Crystal record: Sb2S2Te (R-3m)

The starting structure is a calculated one from the Alexandria database (agm002181992).

We optimised the atoms and lattice with plane-wave r2SCAN+D3(BJ) in VASP, keeping the symmetry. We then ran the hybrid HSE06+D3(BJ) (VASP) on the result. For comparison we relaxed it with rev-vdW-DF2 (Quantum ESPRESSO).

Computing times, on virtual CPUs of a shared Intel Xeon server
Method | k-points | One run
r2SCAN+D3(BJ) (VASP) | 7×7×7 | not given
rev-vdW-DF2 (Quantum ESPRESSO) | 7×7×7 | 4 min on 2 CPUs
r2SCAN+D4 (VASP) | 7×7×7 | not given
TASK (VASP) | 7×7×7 | not given
HSE06+D3(BJ) (VASP) | 4×4×4 | not given
DD-r2SCANH (VASP) | 4×4×4 | not given
One run is the wall time to compute the 5-atom cell from scratch, at fixed geometry with those k-points, plus any analysis of its bands, orbitals and charges, which differs between methods. One run of DD-r2SCANH (VASP) leaves out the run for its permittivity.

Spin-orbit coupling is left out of the properties listed below, though the crystal holds Sb and Te. The formation energy's elemental references include the S8 molecule.

data_Sb2S2Te
_symmetry_space_group_name_H-M 'R-3m'
_symmetry_Int_Tables_number 166
_cell_length_a 4.019
_cell_length_b 4.019
_cell_length_c 28.698
_cell_angle_alpha 90
_cell_angle_beta 90
_cell_angle_gamma 120
loop_
_atom_site_label
_atom_site_fract_x
_atom_site_fract_y
_atom_site_fract_z
S1 0 0 0.2133
Sb1 0 0 0.4064
Te1 0 0 0

Property | Method and value
Band gap (eV) | r2SCAN+D3(BJ) gives 0.89, HSE06+D3(BJ) gives 1.18, rev-vdW-DF2 gives 0.66
Formation energy (eV/atom) | r2SCAN+D3(BJ) gives −0.184, rev-vdW-DF2 gives −0.205
Volume per atom (Å³) | r2SCAN+D3(BJ) gives 26.76, rev-vdW-DF2 gives 26.88
Bulk modulus (GPa) | rev-vdW-DF2 gives 35
Harmonic-mean electron mass (m_e) | r2SCAN+D3(BJ) gives 0.154, rev-vdW-DF2 gives 0.135

In r2SCAN+D3(BJ) the gap is indirect; the conduction edge is mainly Sb p. Local-orbital PBEsol+D3 in the program SIESTA disagrees on the bulk modulus, giving 56 GPa. The machine-learned potential PET-OMAD-S+D3(BJ) disagrees on the volume per atom, giving 24.64 Å³.

At 0 K, r2SCAN+D3(BJ) finds no imaginary vibration at the zone centre.